Relaxed structures: MnSeTe

Sheets with different numbers of (0001) layers were taken from layered MnSeTe, stacked as in the bulk. Each sheet stands free in vacuum, and its atoms and in-plane lattice relaxed.

MnSeTe (P3m1), spin-polarized, relaxed in rVV10 (VASP):
{"group": "P3m1", "cell": {"a": 3.755, "c": 5.892}, "sites": [["Mn", "1a", 0, 0, 0.9997], ["Se", "1c", "2/3", "1/3", 0.7793], ["Te", "1b", "1/3", "2/3", 0.2787]]}

MnSeTe (P3m1), spin-polarized, relaxed in LDA (our DFT code):
{"group": "P3m1", "cell": {"a": 3.497, "c": 5.768}, "sites": [["Mn", "1a", 0, 0, 0.9994], ["Se", "1c", "2/3", "1/3", 0.7754], ["Te", "1b", "1/3", "2/3", 0.2829]]}

MnSeTe (P3m1), spin-polarized, relaxed in r2SCAN+rVV10 (VASP):
{"group": "P3m1", "cell": {"a": 3.746, "c": 5.814}, "sites": [["Mn", "1a", 0, 0, 0], ["Se", "1c", "2/3", "1/3", 0.7791], ["Te", "1b", "1/3", "2/3", 0.2786]]}

A sheet of MnSeTe (P3m1), 1 layer, spin-polarized, relaxed in rVV10 (VASP):
3
Lattice="3.6566 0 0 -1.8283 3.1667 0 0 0 15.9372" pbc="T T F"
Se 1.828 1.056 6.454
Mn 0 0 7.797
Te 0 2.111 9.483

A sheet of MnSeTe (P3m1), 1 layer, spin-polarized, relaxed in LDA (our DFT code):
3
Lattice="3.4088 0 0 -1.7044 2.9521 0 0 0 15.9372" pbc="T T F"
Se 1.704 0.984 6.452
Mn 0 0 7.79
Te 0 1.968 9.493

A sheet of MnSeTe (P3m1), 1 layer, spin-polarized, relaxed in r2SCAN+rVV10 (VASP):
3
Lattice="3.6622 0 0 -1.8311 3.1715 0 0 0 15.9372" pbc="T T F"
Se 1.831 1.057 6.478
Mn 0 0 7.795
Te 0 2.114 9.461

A sheet of MnSeTe (P3m1), 2 layers, spin-polarized, relaxed in rVV10 (VASP):
6
Lattice="3.6958 0 0 -1.8479 3.2007 0 0 0 21.8218" pbc="T T F"
Se 1.848 1.067 6.389
Mn 0 0 7.716
Te 0 2.134 9.384
Se 1.848 1.067 12.434
Mn 0 0 13.755
Te 0 2.134 15.445

A sheet of MnSeTe (P3m1), 2 layers, spin-polarized, relaxed in LDA (our DFT code):
6
Lattice="3.4508 0 0 -1.7254 2.9885 0 0 0 21.8218" pbc="T T F"
Se 1.725 0.996 6.463
Mn 0 0 7.795
Te 0 1.992 9.458
Se 1.725 0.996 12.373
Mn 0 0 13.676
Te 0 1.992 15.357

A sheet of MnSeTe (P3m1), 2 layers, spin-polarized, relaxed in r2SCAN+rVV10 (VASP):
6
Lattice="3.6954 0 0 -1.8477 3.2003 0 0 0 21.8218" pbc="T T F"
Se 1.848 1.067 6.452
Mn 0 0 7.754
Te 0 2.134 9.396
Se 1.848 1.067 12.411
Mn 0 0 13.721
Te 0 2.134 15.389

A sheet of MnSeTe (P3m1), 3 layers, spin-polarized, relaxed in rVV10 (VASP):
9
Lattice="3.7127 0 0 -1.8564 3.2153 0 0 0 27.7063" pbc="T T F"
Se 1.856 1.072 6.348
Mn 0 0 7.666
Te 0 2.144 9.328
Se 1.856 1.072 12.36
Mn 0 0 13.675
Te 0 2.144 15.347
Se 1.856 1.072 18.375
Mn 0 0 19.692
Te 0 2.144 21.373

A sheet of MnSeTe (P3m1), 3 layers, spin-polarized, relaxed in LDA (our DFT code):
9
Lattice="3.4657 0 0 -1.7328 3.0014 0 0 0 27.7063" pbc="T T F"
Se 1.733 1 6.518
Mn 0 0 7.842
Te 0 2.001 9.496
Se 1.733 1 12.37
Mn 0 0 13.673
Te 0 2.001 15.328
Se 1.733 1 18.224
Mn 0 0 19.521
Te 0 2.001 21.193

A sheet of MnSeTe (P3m1), 3 layers, spin-polarized, relaxed in r2SCAN+rVV10 (VASP):
9
Lattice="3.7018 0 0 -1.8509 3.2058 0 0 0 27.7063" pbc="T T F"
Se 1.851 1.069 6.41
Mn 0 0 7.709
Te 0 2.137 9.351
Se 1.851 1.069 12.375
Mn 0 0 13.68
Te 0 2.137 15.336
Se 1.851 1.069 18.342
Mn 0 0 19.651
Te 0 2.137 21.31
